Relaxed structures: Zn2SeTe

In Zn2SeTe, one Se atom in 7 was replaced by As, I or Bi. All runs used one cell of 28 atoms, in which the atoms and the lattice relaxed.

As substituting for Se in Zn2SeTe (R3m), 1 in 7, relaxed in r2SCAN (VASP):
{"group": "R3", "cell": {"a": 10.981, "c": 20.494}, "sites": [["As", "3a", 0, 0, 0.875], ["Se", "9b", 0.0468, 0.2371, 0.541], ["Se", "9b", 0.1426, 0.7142, 0.874], ["Te", "3a", 0, 0, 0.3761], ["Te", "9b", 0.0468, 0.2374, 0.0433], ["Te", "9b", 0.1419, 0.715, 0.3759], ["Zn", "3a", 0, 0, 0.5062], ["Zn", "3a", 0, 0, 0.991], ["Zn", "9b", 0.048, 0.2373, 0.66], ["Zn", "9b", 0.0483, 0.2377, 0.1728], ["Zn", "9b", 0.1437, 0.7157, 0.9929], ["Zn", "9b", 0.1516, 0.7137, 0.5072]]}

As substituting for Se in Zn2SeTe (R3m), 1 in 7, relaxed in LDA (CP2K):
{"group": "R3", "cell": {"a": 10.826, "c": 20.217}, "sites": [["As", "3a", 0, 0, 0.8745], ["Se", "9b", 0.0477, 0.2375, 0.541], ["Se", "9b", 0.1421, 0.7132, 0.8739], ["Te", "3a", 0, 0, 0.3761], ["Te", "9b", 0.0467, 0.2372, 0.0434], ["Te", "9b", 0.1417, 0.7147, 0.3762], ["Zn", "3a", 0, 0, 0.5062], ["Zn", "3a", 0, 0, 0.9908], ["Zn", "9b", 0.0467, 0.2381, 0.1729], ["Zn", "9b", 0.0476, 0.2374, 0.6601], ["Zn", "9b", 0.1435, 0.7158, 0.9929], ["Zn", "9b", 0.1495, 0.7129, 0.5072]]}

I substituting for Se in Zn2SeTe (R3m), 1 in 7, relaxed in r2SCAN (VASP):
{"group": "R3", "cell": {"a": 11.176, "c": 20.556}, "sites": [["I", "3a", 0, 0, 0.8735], ["Se", "9b", 0.0433, 0.2333, 0.5417], ["Se", "9b", 0.1447, 0.7106, 0.8743], ["Te", "3a", 0, 0, 0.3757], ["Te", "9b", 0.0493, 0.2426, 0.0429], ["Te", "9b", 0.1426, 0.715, 0.3744], ["Zn", "3a", 0, 0, 0.0086], ["Zn", "3a", 0, 0, 0.5054], ["Zn", "9b", 0.0446, 0.2372, 0.1722], ["Zn", "9b", 0.0488, 0.2387, 0.6616], ["Zn", "9b", 0.1149, 0.7221, 0.5011], ["Zn", "9b", 0.1431, 0.7124, 0.994]]}

I substituting for Se in Zn2SeTe (R3m), 1 in 7, relaxed in PBEsol (VASP):
{"group": "R3", "cell": {"a": 11.103, "c": 20.438}, "sites": [["I", "3a", 0, 0, 0.1266], ["Se", "9b", 0.0441, 0.8117, 0.7926], ["Se", "9b", 0.1433, 0.4331, 0.1249], ["Te", "3a", 0, 0, 0.6241], ["Te", "9b", 0.0485, 0.8096, 0.2922], ["Te", "9b", 0.1402, 0.4237, 0.6238], ["Zn", "3a", 0, 0, 0.4945], ["Zn", "3a", 0, 0, 0.9921], ["Zn", "9b", 0.0455, 0.8097, 0.6728], ["Zn", "9b", 0.0545, 0.7833, 0.1652], ["Zn", "9b", 0.1404, 0.4287, 0.4945], ["Zn", "9b", 0.1434, 0.4276, 0.0049]]}

I substituting for Se in Zn2SeTe (R3m), 1 in 7, relaxed in LDA (CP2K):
{"group": "R3", "cell": {"a": 11.013, "c": 20.259}, "sites": [["I", "3a", 0, 0, 0.8734], ["Se", "9b", 0.0435, 0.2335, 0.5417], ["Se", "9b", 0.1451, 0.7108, 0.874], ["Te", "3a", 0, 0, 0.3758], ["Te", "9b", 0.0497, 0.243, 0.043], ["Te", "9b", 0.1428, 0.7153, 0.3744], ["Zn", "3a", 0, 0, 0.0083], ["Zn", "3a", 0, 0, 0.5056], ["Zn", "9b", 0.0451, 0.2382, 0.1724], ["Zn", "9b", 0.0492, 0.2389, 0.6616], ["Zn", "9b", 0.1169, 0.7211, 0.5015], ["Zn", "9b", 0.1434, 0.7125, 0.9937]]}

Bi substituting for Se in Zn2SeTe (R3m), 1 in 7, relaxed in r2SCAN (VASP):
{"group": "R3", "cell": {"a": 11.102, "c": 20.526}, "sites": [["Bi", "3a", 0, 0, 0.1259], ["Se", "9b", 0.0423, 0.8106, 0.7932], ["Se", "9b", 0.1446, 0.4339, 0.1251], ["Te", "3a", 0, 0, 0.6249], ["Te", "9b", 0.0484, 0.8071, 0.2922], ["Te", "9b", 0.1392, 0.4248, 0.6233], ["Zn", "3a", 0, 0, 0.4954], ["Zn", "3a", 0, 0, 0.9966], ["Zn", "9b", 0.0483, 0.8109, 0.6741], ["Zn", "9b", 0.05, 0.7996, 0.1614], ["Zn", "9b", 0.1389, 0.4283, 0.4943], ["Zn", "9b", 0.1448, 0.4301, 0.0056]]}

Bi substituting for Se in Zn2SeTe (R3m), 1 in 7, relaxed in PBEsol (VASP):
{"group": "R3", "cell": {"a": 11.033, "c": 20.397}, "sites": [["Bi", "3a", 0, 0, 0.874], ["Se", "9b", 0.0438, 0.2328, 0.5416], ["Se", "9b", 0.1435, 0.7089, 0.8732], ["Te", "3a", 0, 0, 0.3754], ["Te", "9b", 0.048, 0.2422, 0.0434], ["Te", "9b", 0.1402, 0.7149, 0.3747], ["Zn", "3a", 0, 0, 0.0034], ["Zn", "3a", 0, 0, 0.5052], ["Zn", "9b", 0.0439, 0.2383, 0.1724], ["Zn", "9b", 0.0475, 0.236, 0.6612], ["Zn", "9b", 0.1333, 0.7175, 0.5052], ["Zn", "9b", 0.1443, 0.7148, 0.9924]]}

Bi substituting for Se in Zn2SeTe (R3m), 1 in 7, relaxed in LDA (CP2K):
{"group": "R3", "cell": {"a": 10.944, "c": 20.238}, "sites": [["Bi", "3a", 0, 0, 0.1257], ["Se", "9b", 0.0426, 0.8102, 0.7935], ["Se", "9b", 0.1444, 0.4336, 0.1251], ["Te", "3a", 0, 0, 0.6246], ["Te", "9b", 0.0481, 0.8068, 0.292], ["Te", "9b", 0.1391, 0.4245, 0.6232], ["Zn", "3a", 0, 0, 0.4947], ["Zn", "3a", 0, 0, 0.9967], ["Zn", "9b", 0.0483, 0.811, 0.6744], ["Zn", "9b", 0.0506, 0.8004, 0.1614], ["Zn", "9b", 0.1394, 0.4283, 0.4941], ["Zn", "9b", 0.1447, 0.4306, 0.0056]]}
